Relaxed structures: Cs4Au3Ag

One point defect at a time was put into Cs4Au3Ag: Cs vacancy (next to 7 Au); Au vacancy (site 3 of 3). The perfect cell has 32 atoms. Its lattice was held, and the atoms relaxed.

Cs4Au3Ag (Pmm2), relaxed in PBEsol:
{"group": "Pmm2", "cell": {"a": 4.92, "b": 5.037, "c": 12.447}, "sites": [["Ag", "1a", 0, 0, 0.6837], ["Au", "1b", 0, 0.5, 0.1931], ["Au", "1c", 0.5, 0, 0.5802], ["Au", "1d", 0.5, 0.5, 0.0804], ["Cs", "1a", 0, 0, 0.9976], ["Cs", "1b", 0, 0.5, 0.4852], ["Cs", "1c", 0.5, 0, 0.2776], ["Cs", "1d", 0.5, 0.5, 0.78]]}

A neutral Cs vacancy (next to 7 Au) in Cs4Au3Ag (Pmm2), 32-atom cell, spin-polarized, relaxed in r2SCAN:
{"group": "Fmm2", "cell": {"a": 10.236, "b": 20.006, "c": 25.624}, "sites": [["Ag", "8c", 0, 0.1239, 0.2845], ["Ag", "8c", 0, 0.1295, 0.7857], ["Au", "4a", 0, 0, 0.3368], ["Au", "4a", 0, 0, 0.8208], ["Au", "8b", 0.25, 0.25, 0.0874], ["Au", "8c", 0, 0.2474, 0.3367], ["Au", "8d", 0.2437, 0, 0.5829], ["Au", "16e", 0.2361, 0.1268, 0.5289], ["Cs", "4a", 0, 0, 0.4862], ["Cs", "8b", 0.25, 0.25, 0.2361], ["Cs", "8c", 0, 0.1187, 0.1172], ["Cs", "8c", 0, 0.125, 0.6275], ["Cs", "8c", 0, 0.2451, 0.9878], ["Cs", "8d", 0.2435, 0, 0.2319], ["Cs", "16e", 0.2442, 0.1188, 0.8859]]}

A neutral Cs vacancy (next to 7 Au) in Cs4Au3Ag (Pmm2), 32-atom cell, spin-polarized, relaxed in PBEsol:
{"group": "Fmm2", "cell": {"a": 10.075, "b": 19.678, "c": 24.895}, "sites": [["Ag", "8c", 0, 0.1236, 0.2844], ["Ag", "8c", 0, 0.1303, 0.7854], ["Au", "4a", 0, 0, 0.3365], ["Au", "4a", 0, 0, 0.8186], ["Au", "8b", 0.25, 0.25, 0.0862], ["Au", "8c", 0, 0.2468, 0.3367], ["Au", "8d", 0.248, 0, 0.5801], ["Au", "16e", 0.2351, 0.1269, 0.5307], ["Cs", "4a", 0, 0, 0.4855], ["Cs", "8b", 0.25, 0.25, 0.2362], ["Cs", "8c", 0, 0.1202, 0.1191], ["Cs", "8c", 0, 0.1237, 0.6287], ["Cs", "8c", 0, 0.2449, 0.987], ["Cs", "8d", 0.242, 0, 0.2311], ["Cs", "16e", 0.2439, 0.1184, 0.8863]]}

A neutral Au vacancy (site 3 of 3) in Cs4Au3Ag (Pmm2), 32-atom cell, relaxed in r2SCAN:
{"group": "Fmm2", "cell": {"a": 10.236, "b": 20.006, "c": 25.624}, "sites": [["Ag", "16e", 0.2488, 0.1247, 0.032], ["Au", "4a", 0, 0, 0.8365], ["Au", "8b", 0.25, 0.25, 0.0868], ["Au", "8c", 0, 0.1245, 0.7754], ["Au", "8c", 0, 0.1301, 0.2755], ["Au", "8c", 0, 0.2488, 0.8376], ["Au", "8d", 0.2482, 0, 0.588], ["Cs", "4a", 0, 0, 0.491], ["Cs", "4a", 0, 0, 0.987], ["Cs", "8b", 0.25, 0.25, 0.2356], ["Cs", "8c", 0, 0.1246, 0.1309], ["Cs", "8c", 0, 0.1267, 0.6311], ["Cs", "8c", 0, 0.2486, 0.487], ["Cs", "8d", 0.2483, 0, 0.236], ["Cs", "16e", 0.2434, 0.1281, 0.8749]]}

A neutral Au vacancy (site 3 of 3) in Cs4Au3Ag (Pmm2), 32-atom cell, relaxed in PBEsol:
{"group": "Fmm2", "cell": {"a": 10.075, "b": 19.678, "c": 24.895}, "sites": [["Ag", "16e", 0.2493, 0.1245, 0.0334], ["Au", "4a", 0, 0, 0.8342], ["Au", "8b", 0.25, 0.25, 0.084], ["Au", "8c", 0, 0.1242, 0.7778], ["Au", "8c", 0, 0.1297, 0.2767], ["Au", "8c", 0, 0.2483, 0.8359], ["Au", "8d", 0.2479, 0, 0.5857], ["Cs", "4a", 0, 0, 0.4888], ["Cs", "4a", 0, 0, 0.9859], ["Cs", "8b", 0.25, 0.25, 0.2351], ["Cs", "8c", 0, 0.1251, 0.1321], ["Cs", "8c", 0, 0.1264, 0.6328], ["Cs", "8c", 0, 0.2484, 0.486], ["Cs", "8d", 0.2458, 0, 0.2355], ["Cs", "16e", 0.244, 0.1284, 0.8761]]}
